Relaxed structures: Rh3Pb2Se2

In Rh3Pb2Se2, every Pb atom was replaced by Si or Ge. Each began in the structure of Rh3Pb2Se2, and the atoms and the lattice relaxed within its symmetry.

Rh3Ge2Se2 (R-3m), held on the lattice of Rh3Pb2Se2, relaxed in r2SCAN (VASP):
{"group": "R-3m", "cell": {"a": 5.775, "c": 14.626}, "sites": [["Ge", "3a", 0, 0, 0], ["Ge", "3b", 0, 0, 0.5], ["Rh", "9e", 0, 0.5, 0], ["Se", "6c", 0, 0, 0.2115]]}
